Relaxed structures: NbTi2Mo2S10

One point defect at a time was put into NbTi2Mo2S10: S vacancy (site 4 of 10); Ti vacancy (site 2 of 2). The perfect cell has 30 atoms. Its lattice was held, and the atoms relaxed.

A neutral S vacancy (site 4 of 10) in NbTi2Mo2S10 (Cm), 30-atom cell, relaxed in r2SCAN+D3(BJ):
29
Lattice="0 6.4972 0 1.1943 3.2486 -6.1831 -13.7103 -1.6243 -0.6102" pbc="T T T"
Mo -12.494 1.628 -6.771
Mo -12.509 4.871 -6.773
S -7.611 3.311 -5.997
S -7.615 6.435 -5.998
Nb -10.077 3.198 -5.51
Nb -10.075 6.551 -5.509
S -0.355 4.872 -5.289
S -0.336 8.124 -5.281
S -11.634 1.628 -4.52
S -11.592 4.876 -4.546
S -5.014 4.873 -4.499
Ti -7.7 1.626 -4.385
Ti -7.414 4.873 -4.091
S -5.413 1.621 -3.995
S -9.002 3.256 -3.244
S -9.004 6.489 -3.245
S -2.564 3.268 -3.134
S -2.563 6.472 -3.138
Mo -4.848 3.404 -2.627
Mo -4.849 6.334 -2.624
S -0.143 1.625 -1.762
S -6.516 4.87 -1.802
S -0.125 4.873 -1.746
Ti -2.583 1.623 -1.356
Ti -2.552 4.874 -1.327
S -11.351 4.878 -1.173
S -11.357 1.626 -1.121
S -4.065 0.01 -0.395
S -4.064 3.233 -0.4

A neutral S vacancy (site 4 of 10) in NbTi2Mo2S10 (Cm), 30-atom cell, relaxed in rVV10:
29
Lattice="0 6.5865 0 1.1791 3.2932 -6.207 -13.8651 -1.6466 -0.676" pbc="T T T"
Mo -12.667 1.652 -6.862
Mo -12.686 4.936 -6.866
S -7.711 3.355 -6.077
S -7.715 6.525 -6.078
Nb -10.213 3.246 -5.581
Nb -10.21 6.636 -5.579
S -0.394 4.938 -5.301
S -0.376 8.237 -5.293
S -11.787 1.65 -4.58
S -11.749 4.942 -4.609
S -5.097 4.94 -4.571
Ti -7.804 1.648 -4.452
Ti -7.519 4.94 -4.141
S -5.504 1.645 -4.014
S -9.119 3.296 -3.29
S -9.121 6.584 -3.29
S -2.595 3.312 -3.177
S -2.595 6.564 -3.178
Mo -4.902 3.462 -2.659
Mo -4.906 6.412 -2.658
S -0.147 1.646 -1.788
S -6.613 4.937 -1.827
S -0.13 4.941 -1.773
Ti -2.612 1.646 -1.371
Ti -2.581 4.94 -1.34
S -11.482 1.648 -1.19
S -11.472 4.944 -1.242
S -4.122 0.011 -0.404
S -4.122 3.277 -0.407

A neutral Ti vacancy (site 2 of 2) in NbTi2Mo2S10 (Cm), 30-atom cell, relaxed in r2SCAN+D3(BJ) (doubtful: the cell, or its vacuum, may be too small for this result):
29
Lattice="0 6.4972 0 1.1943 3.2486 -6.1831 -13.7103 -1.6243 -0.6102" pbc="T T T"
Mo -12.496 1.624 -6.774
Mo 1.15 6.501 -6.172
S -7.651 3.815 -6.118
S -7.641 5.905 -6.125
Nb -10.099 3.277 -5.462
Nb -10.086 6.474 -5.465
S -0.354 4.844 -5.28
S -0.354 8.153 -5.265
S -11.613 1.625 -4.522
S -11.661 4.882 -4.535
S -5.1 1.567 -4.434
S -5.084 4.834 -4.394
Ti -7.506 4.876 -3.948
S -9.013 3.229 -3.351
S -8.966 6.586 -3.368
S -2.658 3.229 -3.116
S -2.597 6.472 -3.1
Mo -4.955 6.565 -2.721
Mo -5.02 3.174 -2.585
S -0.129 1.615 -1.753
S -0.118 4.881 -1.763
S -6.443 1.66 -1.68
S -6.518 4.902 -1.744
Ti -2.55 1.623 -1.338
Ti -2.518 4.864 -1.315
S -11.451 1.624 -1.136
S -11.268 4.871 -1.088
S -4.07 -0.001 -0.454
S -4.03 3.277 -0.397

A neutral Ti vacancy (site 2 of 2) in NbTi2Mo2S10 (Cm), 30-atom cell, relaxed in rVV10 (doubtful: the cell, or its vacuum, may be too small for this result):
29
Lattice="0 6.5865 0 1.1791 3.2932 -6.207 -13.8651 -1.6466 -0.676" pbc="T T T"
Mo -12.67 1.646 -6.858
S -7.756 3.862 -6.193
S -7.746 5.993 -6.198
Mo 1.129 6.589 -6.19
Nb -10.238 3.326 -5.527
Nb -10.226 6.557 -5.528
S -0.398 4.91 -5.289
S -0.398 8.265 -5.276
S -11.77 1.647 -4.576
S -11.824 4.948 -4.586
S -5.181 1.582 -4.495
S -5.157 4.898 -4.47
Ti -7.61 4.943 -3.998
S -9.129 3.271 -3.395
S -9.083 6.676 -3.411
S -2.683 3.271 -3.158
S -2.62 6.563 -3.14
Mo -5.009 6.635 -2.771
Mo -5.076 3.24 -2.626
S -0.133 1.636 -1.772
S -0.125 4.948 -1.781
S -6.606 4.973 -1.772
S -6.523 1.69 -1.747
Ti -2.583 1.648 -1.355
Ti -2.557 4.93 -1.332
S -11.577 1.645 -1.205
S -11.388 4.937 -1.148
S -4.125 0.002 -0.463
S -4.085 3.325 -0.402
